Hg8SeS4Te3 (Cmm2)

Hg8SeS4Te3 was built from In8SeS4Te3 (Cmm2; itself made from InTe by substitution) by replacing In by Hg.

Structure relaxed by PBEsol in the program VASP. Relaxed separately: the machine-learned potential PET-OMat-S.

Computing times, on virtual CPUs of a shared server
Method | k-points | One run
PBEsol (VASP) | 6×6×3 | 2.6 min on 6 CPUs
PET-OMat-S | n/a | under 1 s on 1 CPU
One run is the wall time to compute the 16-atom cell from scratch, at fixed geometry with those k-points, plus any analysis of its bands, orbitals and charges, which differs between methods.

An atom moved by 1.3 Å as the cell relaxed, so its bonds may not be those that it was built with. A machine-learned potential finds that this structure, once disturbed, distorts and gains at least 192 meV per atom. The density of states is a broadened average over interpolated bands, and can be 20% or more from the value at the Fermi level itself. The formation energy's elemental references include the S8 molecule.

The crystal is orthorhombic (Cmm2). Its primitive cell in extended XYZ format, in Å:
16
Lattice="0 3.3442 5.2639 0 3.3442 -5.2639 -11.5619 0 0" pbc="T T T"
S -3.095 3.344 -1.967
S -3.095 3.344 1.967
S -7.459 3.344 0
S -5.078 0 0
Se -0.947 0 0
Hg -0.264 1.672 2.632
Hg -0.264 1.672 -2.632
Hg -3.057 1.618 0
Hg -9.167 1.354 0
Hg -5.034 1.672 -2.632
Hg -5.034 1.672 2.632
Hg -9.167 5.335 0
Hg -3.057 5.07 0
Te -7.47 3.344 -2.701
Te -11.274 3.344 0
Te -7.47 3.344 2.701

Formation energy (eV/atom): PBEsol gives 0.133, PET-OMat-S gives 0.154
Volume per atom (Å³): PBEsol gives 25.44, PET-OMat-S gives 28.84
Density of states within 0.4 eV of E_F (states/eV per atom): PBEsol gives 0.41

It has no band gap in PBEsol, and the states at the Fermi level are mainly Te p, Hg s and S p.

At 0 K, PET-OMat-S finds it unstable, with imaginary vibration at the zone centre (down to 90i cm⁻¹). In PBEsol it is unstable against its elements.